Relaxed structures: MgCdHg2Te4

In MgCdHg2Te4, every Mg atom was replaced by Be or Zn. Each began in the structure of MgCdHg2Te4, and the atoms and the lattice relaxed within its symmetry.

MgCdHg2Te4 (P-42m), relaxed in r2SCAN (our DFT code):
{"group": "P-42m", "cell": {"a": 6.553, "c": 6.519}, "sites": [["Cd", "1a", 0, 0, 0], ["Hg", "2f", 0, 0.5, 0.5], ["Mg", "1d", 0.5, 0.5, 0], ["Te", "4n", 0.2524, 0.2524, 0.2462]]}

MgCdHg2Te4 (P-42m), relaxed in PBEsol (our DFT code):
{"group": "P-42m", "cell": {"a": 6.497, "c": 6.465}, "sites": [["Cd", "1a", 0, 0, 0], ["Hg", "2f", 0, 0.5, 0.5], ["Mg", "1d", 0.5, 0.5, 0], ["Te", "4n", 0.2512, 0.2512, 0.2473]]}

MgCdHg2Te4 (P-42m), relaxed in vdW-DF3-opt2 (Quantum ESPRESSO):
{"group": "P-42m", "cell": {"a": 6.566, "c": 6.531}, "sites": [["Cd", "1a", 0, 0, 0], ["Hg", "2f", 0, 0.5, 0.5], ["Mg", "1d", 0.5, 0.5, 0], ["Te", "4n", 0.2526, 0.2526, 0.2451]]}

MgCdHg2Te4 (P-42m), relaxed in revTPSS (VASP):
{"group": "P-42m", "cell": {"a": 6.559, "c": 6.526}, "sites": [["Cd", "1a", 0, 0, 0], ["Hg", "2f", 0, 0.5, 0.5], ["Mg", "1d", 0.5, 0.5, 0], ["Te", "4n", 0.2518, 0.2518, 0.2467]]}

BeCdHg2Te4 (P-42m), relaxed in r2SCAN (our DFT code):
{"group": "P-42m", "cell": {"a": 6.344, "c": 6.311}, "sites": [["Be", "1d", 0.5, 0.5, 0], ["Cd", "1a", 0, 0, 0], ["Hg", "2f", 0, 0.5, 0.5], ["Te", "4n", 0.2723, 0.2723, 0.226]]}

BeCdHg2Te4 (P-42m), relaxed in PBEsol (our DFT code):
{"group": "P-42m", "cell": {"a": 6.281, "c": 6.248}, "sites": [["Be", "1d", 0.5, 0.5, 0], ["Cd", "1a", 0, 0, 0], ["Hg", "2f", 0, 0.5, 0.5], ["Te", "4n", 0.2724, 0.2724, 0.2259]]}

BeCdHg2Te4 (P-42m), relaxed in revTPSS (VASP):
{"group": "P-42m", "cell": {"a": 6.341, "c": 6.307}, "sites": [["Be", "1d", 0.5, 0.5, 0], ["Cd", "1a", 0, 0, 0], ["Hg", "2f", 0, 0.5, 0.5], ["Te", "4n", 0.2727, 0.2727, 0.2256]]}

ZnCdHg2Te4 (P-42m), relaxed in vdW-DF3-opt2 (Quantum ESPRESSO):
{"group": "P-42m", "cell": {"a": 6.468, "c": 6.468}, "sites": [["Cd", "1a", 0, 0, 0], ["Hg", "2f", 0, 0.5, 0.5], ["Te", "4n", 0.2606, 0.2606, 0.2373], ["Zn", "1d", 0.5, 0.5, 0]]}

ZnCdHg2Te4 (P-42m), relaxed in revTPSS (VASP):
{"group": "P-42m", "cell": {"a": 6.447, "c": 6.427}, "sites": [["Cd", "1a", 0, 0, 0], ["Hg", "2f", 0, 0.5, 0.5], ["Te", "4n", 0.2609, 0.2609, 0.2378], ["Zn", "1d", 0.5, 0.5, 0]]}
